Relaxed structures: Ga3AlN4

Films of Ga3AlN4 with (010) faces were cut to different thicknesses. Each has the bulk's composition, and bare surfaces. Indices refer to the conventional cell of the ordered crystal (Cm). On the hexagonal axes of the simpler crystal in which Al and Ga aren't told apart, (010) is of the type {11-20}. The in-plane lattice was held at the bulk's, and all atoms relaxed.

Ga3AlN4 (Cm), relaxed in PBE (VASP):
{"group": "Cm", "cell": {"a": 11.769, "b": 3.196, "c": 5.532, "beta": 118.03}, "sites": [["Al", "2a", 0.2512, 0, 0.5845], ["Ga", "2a", 0.0015, 0.5, 0.1692], ["Ga", "2a", 0.2505, 0.5, 0.0833], ["Ga", "2a", 0.4992, 0.5, 0.6652], ["N", "2a", 0.0613, 0.5, 0.894], ["N", "2a", 0.0666, 0, 0.4008], ["N", "2a", 0.3082, 0.5, 0.482], ["N", "2a", 0.3114, 0, 0.971]]}

The (010) surface of Ga3AlN4 (Cm), 4.8 Å film, relaxed in PBE (VASP):
24
Lattice="10.3887 0 0 -0.0006 5.5318 0 0 0 16.1956" pbc="T T F"
N 0.672 0.967 6.442
N 5.938 0.935 6.479
N 3.266 4.571 6.523
N 8.471 4.608 6.482
Ga 2.502 0.744 6.664
Al 7.718 0.722 6.692
Ga 5.103 4.805 6.655
Ga 10.304 4.789 6.654
N 8.445 1.79 8.098
Ga 0.046 1.864 8.098
N 3.27 1.882 8.098
Ga 5.252 1.85 8.098
N 0.73 3.693 8.098
Al 2.657 3.674 8.098
N 5.875 3.686 8.098
Ga 7.838 3.658 8.098
Ga 2.502 0.744 9.532
Al 7.718 0.722 9.504
Ga 5.103 4.805 9.541
Ga 10.304 4.789 9.541
N 5.938 0.935 9.717
N 3.266 4.571 9.673
N 8.471 4.608 9.713
N 0.672 0.967 9.753

The (010) surface of Ga3AlN4 (Cm), 6.4 Å film, relaxed in PBE (VASP):
32
Lattice="10.3887 0 0 -0.0006 5.5318 0 0 0 17.7935" pbc="T T F"
N 0.667 0.949 6.437
N 5.939 0.921 6.496
N 3.267 4.594 6.544
N 8.472 4.627 6.507
Ga 2.491 0.752 6.708
Ga 5.096 4.805 6.715
Ga 10.303 4.784 6.706
Al 7.708 0.719 6.759
Ga 0.021 1.864 8.014
Ga 5.225 1.859 8.019
Al 2.633 3.669 8.034
Ga 7.821 3.655 8.033
N 8.431 1.794 8.105
N 3.257 1.881 8.079
N 0.716 3.688 8.079
N 5.863 3.691 8.098
N 0.669 0.925 9.695
N 5.911 0.922 9.714
N 3.237 4.56 9.689
N 8.451 4.646 9.714
Ga 2.627 0.889 9.761
Al 7.827 0.903 9.759
Ga 0.03 4.625 9.775
Ga 5.215 4.63 9.78
Al 2.513 3.485 11.034
Ga 5.108 2.018 11.087
Ga 10.291 2.039 11.079
Ga 7.685 3.518 11.085
N 8.462 1.828 11.249
N 3.278 1.861 11.287
N 0.744 3.687 11.297
N 5.861 3.715 11.356

The (010) surface of Ga3AlN4 (Cm), 8.0 Å film, relaxed in PBE (VASP):
40
Lattice="10.3887 0 0 -0.0006 5.5318 0 0 0 19.3913" pbc="T T F"
N 0.662 0.956 6.441
N 5.934 0.923 6.487
N 8.468 4.626 6.497
N 3.259 4.593 6.553
Al 7.705 0.721 6.741
Ga 2.485 0.753 6.702
Ga 5.09 4.807 6.692
Ga 10.296 4.789 6.689
Ga 5.232 1.846 8.041
Ga 0.02 1.858 8.041
Ga 7.821 3.666 8.049
N 8.427 1.799 8.099
N 3.257 1.889 8.081
N 0.714 3.684 8.075
Al 2.633 3.679 8.066
N 5.86 3.682 8.076
N 0.65 0.945 9.696
Ga 2.622 0.912 9.696
N 5.892 0.93 9.696
Al 7.815 0.905 9.696
N 3.213 4.549 9.696
Ga 0.024 4.614 9.696
Ga 5.203 4.614 9.696
N 8.436 4.624 9.696
N 8.427 1.799 11.292
N 3.257 1.889 11.31
N 0.714 3.684 11.316
Al 2.633 3.679 11.326
N 5.86 3.682 11.315
Ga 7.821 3.666 11.342
Ga 5.232 1.846 11.351
Ga 0.02 1.858 11.35
Al 7.705 0.721 12.65
Ga 2.485 0.753 12.689
Ga 5.09 4.807 12.7
Ga 10.296 4.789 12.702
N 3.259 4.593 12.838
N 5.934 0.923 12.905
N 8.468 4.626 12.894
N 0.662 0.956 12.951
